Crystal record: YSc5Ga2O2 (Amm2)

This crystal was derived from Y3GaO (Cmcm) by replacing 83.3% of the Y by Sc in an ordered pattern.

Method
The geometry is from r2SCAN (our DFT code, 500 eV cutoff) under symmetry constraints. Single-point runs followed with the hybrid HSEsol+SOC (our DFT code). Values from PBEsol (our DFT code) follow a separate relaxation.

Computing times, on virtual CPUs of a shared AMD EPYC server
Method | k-points | One run
r2SCAN (our DFT code) | 9×9×3 | 90 s on 1 CPU
PBEsol (our DFT code) | 9×9×3 | 62 s on 1 CPU
TASK (VASP) | 9×9×3 | not given
HSEsol+SOC (our DFT code) | 9×9×3 | 5.3 min on 16 CPUs
One run is the wall time to compute the 10-atom cell from scratch, at fixed geometry with those k-points, plus any analysis of its bands, orbitals and charges, which differs between methods.

HSEsol+SOC tends to make a metal's bands too wide and its moments too large, so a GGA is often nearer to measurement. HSEsol is HSE06's screened hybrid on PBEsol in place of PBE. The density of states is a broadened average over interpolated bands, and can be 20% or more from the value at the Fermi level itself.

Structure
Orthorhombic, Amm2 (No. 38), with a = 8.941 Å, b = 3.403 Å, c = 11.422 Å
O 4c (0.240, 0, 0.9983)
Ga 2b (1/2, 0, 0.7573), 2a (0, 0, 0.2530)
Y 2b (1/2, 0, 0.0467)
Sc 2a (0, 0, 0.9532), 4c (0.287, 0, 0.3710), 4c (0.198, 0, 0.6256)

Stability
At 0 K, PBEsol finds no imaginary vibration at the zone centre. Its r2SCAN energy of mixing from Y3GaO and Sc3GaO in the Cmcm structure is +28 meV/atom.

Properties
Property | Method and value
Formation energy (eV/atom) | r2SCAN gives −1.631, PBEsol gives −1.569
Volume per atom (Å³) | r2SCAN gives 17.38, PBEsol gives 16.83
Bulk modulus (GPa) | r2SCAN gives 99, PBEsol gives 101
Density of states within 0.4 eV of E_F (states/eV per atom) | r2SCAN gives 0.68, HSEsol+SOC gives 0.53, PBEsol gives 0.72
Shear modulus (GPa) | r2SCAN gives 68, PBEsol gives 68
Debye temperature from elasticity (K) | r2SCAN gives 489, PBEsol gives 484

It has no band gap in r2SCAN, and the states at the Fermi level are mainly Sc d. It has none in HSEsol+SOC either.